Ge2TeSe6 (P-31m)

This crystal was built from Sn2TeS6 (P-31m) by replacing S by Se, then replacing Sn by Ge.

Structure relaxed by r2SCAN+D3(BJ) in the program VASP. Also run on that structure: PBEsol+SOC (VASP) and LDA (GPAW). Relaxed separately: rev-vdW-DF2 (VASP).

Computing times, on virtual CPUs of a shared Intel Xeon server
Method | k-points | One run
r2SCAN+D3(BJ) (VASP) | 5×5×5 | not given
r2SCAN+D3(BJ) (GPAW) | 5×5×5 | 1.7 min on 4 CPUs
rev-vdW-DF2 (VASP) | 5×5×5 | not given
LDA (GPAW) | 5×5×5 | 76 s on 2 CPUs
PBEsol+SOC (VASP) | 5×5×5 | not given
LAK (VASP) | 5×5×5 | not given
HSE06+D3(BJ) (VASP) | 6×6×6 | not given
HSE12 (VASP) | 3×3×3 | not given
One run is the wall time to compute the 9-atom cell from scratch, at fixed geometry with those k-points, plus any analysis of its bands, orbitals and charges, which differs between methods. HSE06+D3(BJ) (VASP) takes its exact exchange from every second k-point along each axis.

The density of states is a broadened average over interpolated bands, and can be 20% or more from the value at the Fermi level itself.

The crystal is trigonal (P-31m). Its primitive cell in extended XYZ format, in Å:
9
Lattice="6.4257 0 0 -3.2128 5.5648 0 0 0 6.269" pbc="T T T"
Se 2.308 0 1.536
Se 4.118 0 4.733
Se -1.154 1.998 1.536
Se -2.059 3.566 4.733
Se 2.059 3.566 1.536
Se 1.154 1.998 4.733
Ge 0 3.71 0
Ge 3.213 1.855 0
Te 0 0 0

Formation energy (eV/atom): r2SCAN+D3(BJ) gives −0.102, rev-vdW-DF2 gives −0.077
Volume per atom (Å³): r2SCAN+D3(BJ) gives 24.91, rev-vdW-DF2 gives 24.85
Density of states at E_F (states/eV per atom): r2SCAN+D3(BJ) gives 0.11, rev-vdW-DF2 gives 0.22, PBEsol+SOC gives 0.17, LDA gives 0.18
Highest phonon at Γ (cm⁻¹): rev-vdW-DF2 gives 259

It has no band gap in r2SCAN+D3(BJ), and the states at the Fermi level are mainly Se p. BEEF-vdW in the program VASP disagrees on the volume per atom, giving 27.91 Å³.

At 0 K, rev-vdW-DF2 finds no imaginary vibration at the zone centre.